Crystal record: FeCoS2 (R-3m)

The starting structure is that of FeO (Fm-3m), with O replaced by S and half of the Fe replaced by Co in one ordered arrangement.

We optimised the atoms and lattice with plane-wave PBEsol in VASP, keeping the symmetry. We then ran LDA (GPAW) on the result. For comparison we relaxed it with the machine-learned potential PET-OMat-S.

Computing times, on virtual CPUs of a shared Intel Xeon server
Method | k-points | One run
PBEsol (VASP) | 14×14×14 | not given
LDA (GPAW) | 14×14×14 | 12 min on 4 CPUs
PET-OMat-S | n/a | under 1 s on 1 CPU
One run is the wall time to compute the 4-atom cell from scratch, at fixed geometry with those k-points, plus any analysis of its bands, orbitals and charges, which differs between methods.

A machine-learned potential finds that this structure, once disturbed, distorts and gains at least 200 meV per atom. The formation energy's elemental references include the S8 molecule. The Fermi velocity is from interpolated bands, which at times puts it 10 to 20% too low. The density of states is a broadened average over interpolated bands, and can be 20% or more from the value at the Fermi level itself. Bulk FeCoS2 was computed with parallel spins. At its relaxed geometry under PBEsol, the lower of two antiparallel starts ends within 15 meV per magnetic atom, so the true order is left open.

data_FeCoS2
_symmetry_space_group_name_H-M 'R-3m'
_symmetry_Int_Tables_number 166
_cell_length_a 3.295
_cell_length_b 3.295
_cell_length_c 16.499
_cell_angle_alpha 90
_cell_angle_beta 90
_cell_angle_gamma 120
loop_
_atom_site_label
_atom_site_fract_x
_atom_site_fract_y
_atom_site_fract_z
S1 0 0 0.2569
Fe1 0 0 0.5
Co1 0 0 0

Formation energy (eV/atom): PBEsol gives −0.193, PET-OMat-S gives −0.123
Spin moment per atom (μB): PBEsol gives 0.78, LDA gives 0.76
Volume per atom (Å³): PBEsol gives 12.93, PET-OMat-S gives 13.76
Bulk modulus (GPa): PET-OMat-S gives 77
Density of states at E_F (states/eV per atom): PBEsol gives 0.95, LDA gives 1.04
Mean Fermi velocity (10⁵ m/s): PBEsol gives 1.9, LDA gives 2.0

It has no band gap in PBEsol, and the states at the Fermi level are mainly Fe d and Co d.

At 0 K, PET-OMat-S finds it unstable, with imaginary vibration in a supercell of 16 atoms (down to 98i cm⁻¹).